Crystal record: CaFeSi (P63/mmc)

The starting structure is that of CaAlSi (P63/mmc), with Al replaced by Fe.

VASP relaxed the atoms and the lattice in PBE, with PBE PAW potentials (Si, Ca_pv, Fe_pv), a 520 eV cutoff, Gaussian smearing of 0.1 eV and 8×8×1 k-points along the computed cell's own vectors. The spins are collinear and spin–orbit coupling is left out, so no moment has an orbital part. An atom's moment is the part within a sphere round it, so the atoms' moments needn't add up to the cell's. In a test, such moments on V to Ni lay typically 0.2 to 0.4 μB from measured ordered moments. In a test, a search of spin orders like the one below ended with antiparallel spins for three in four known antiferromagnets, and with parallel ones for seven in eight ferromagnets.

Computing times, on virtual CPUs of a shared Intel Xeon server
Method | k-points | Work | Runs | Total CPU time
PBE (VASP) | 8×8×1 | 1 cell of 18 atoms, relaxed | 6 | 2.8 h
A total includes any relaxation, mostly from another method's geometry, and further runs for band edges, spin states, other properties or references, whose cells and meshes can differ.

The PBE formation energy is against the pure elements, each relaxed by the same method, and has no fitted corrections. In a test on known compounds, such values lay typically 0.05 eV per atom from measured enthalpies, and over 0.18 in one case of ten. It doesn't show whether the crystal is stable against other compounds.

The crystal is hexagonal, P63/mmc (No. 194), with a = 3.973 Å, c = 25.640 Å. These and the sites are of the conventional cell, and the computed one has 18 atoms.

Element | Site | Position | Spin moment in PBE (μB)
Si | 4f | 2/3, 1/3, 0.0825 | −0.06
Si | 2d | 2/3, 1/3, 1/4 | −0.06
Ca | 4e | 0, 0, 0.1667 | −0.06
Ca | 2a | 0, 0, 0 | 0.00
Fe | 4f | 1/3, 2/3, 0.0843 | 1.27
Fe | 2c | 1/3, 2/3, 1/4 | 1.25

Net spin moment of the 18-atom cell: PBE gives 6.86 μB
Formation energy: PBE gives −0.128 eV/atom
Volume: PBE gives 19.47 Å³ per atom

In PBE the state given has parallel spins, and no gap or one of under 0.1 eV. Its spins started with sizes of 3 μB on Fe. The crystal was first relaxed from a start with parallel spins, and two other patterns of signs were then tried at that geometry. The first state is the one given. The nearest other had antiparallel spins that cancel, and lay 3 meV per atom of Fe above it. So small a difference leaves the true order open. The relaxation kept the symmetry of the atoms and their starting spins. Any distortions of under 0.02 Å were then averaged out.